Crystal record: VInGa3 (R-3m)

This crystal was derived from MnGa4 (Im-3m) by replacing Mn by V, then replacing 25% of the Ga by In in an ordered pattern.

r2SCAN: meta-GGA DFT (VASP), gave the structure
PBEsol: plane-wave DFT (VASP), relaxed for itself
MACE-MPA-0: machine-learned potential, relaxed for itself

Computing times, on virtual CPUs of a shared AMD EPYC server
Method | k-points | One run
r2SCAN (VASP) | 10×10×10 | not given
PBEsol (VASP) | 10×10×10 | not given
MACE-MPA-0 | n/a | under 1 s on 1 CPU
PBEsol+DMFT (w2dynamics) | 10×10×10 | 7.3 min on 8 CPUs
One run is the wall time to compute the 5-atom cell from scratch, at fixed geometry with those k-points, plus any analysis of its bands, orbitals and charges, which differs between methods. DMFT's k-points and times are for primitive cells, which can have fewer atoms, and one run covers its bands and all the iterations of its loop.

r2SCAN tends to overstate a metal's moments. The density of states is a broadened average over interpolated bands, and can be 20% or more from the value at the Fermi level itself. Bulk VInGa3 was computed with parallel spins. At its relaxed geometry under PBEsol, the lower of two antiparallel starts ends within 15 meV per magnetic atom, so the true order is left open. That test may not hold for r2SCAN, which finds much larger moments.

data_VInGa3
_symmetry_space_group_name_H-M 'R-3m'
_symmetry_Int_Tables_number 166
_cell_length_a 8.109
_cell_length_b 8.109
_cell_length_c 5.405
_cell_angle_alpha 90
_cell_angle_beta 90
_cell_angle_gamma 120
loop_
_atom_site_label
_atom_site_fract_x
_atom_site_fract_y
_atom_site_fract_z
V1 0 0 0
In1 0 0 0.5
Ga1 0 0.5 0.5

Property | r2SCAN | PBEsol | MACE-MPA-0
Formation energy (eV/atom) | −0.070 | −0.020 | −0.050
Spin moment per atom (μB) | 0.17 | 0.12 | n/a
Volume per atom (Å³) | 20.52 | 20.11 | 20.57
Bulk modulus (GPa) | n/a | n/a | 65
Density of states within 0.4 eV of E_F (states/eV per atom) | 0.53 | 0.80 | n/a

It has no band gap in r2SCAN, and the states at the Fermi level are mainly V d and Ga p. Dynamical mean-field theory (PBEsol+DMFT in w2dynamics; U = 4.9 eV and J = 0.64 eV on V d) describes the paramagnet at 600 K. Such results depend on U and J. The paramagnet is a Fermi liquid. It has a mass enhancement of 1.4 and no large unscreened d moment.

At 0 K, MACE-MPA-0 finds no imaginary vibration in a supercell of 40 atoms. Its r2SCAN energy of mixing from VGa4 and VIn4 in the Im-3m structure is +10 meV/atom.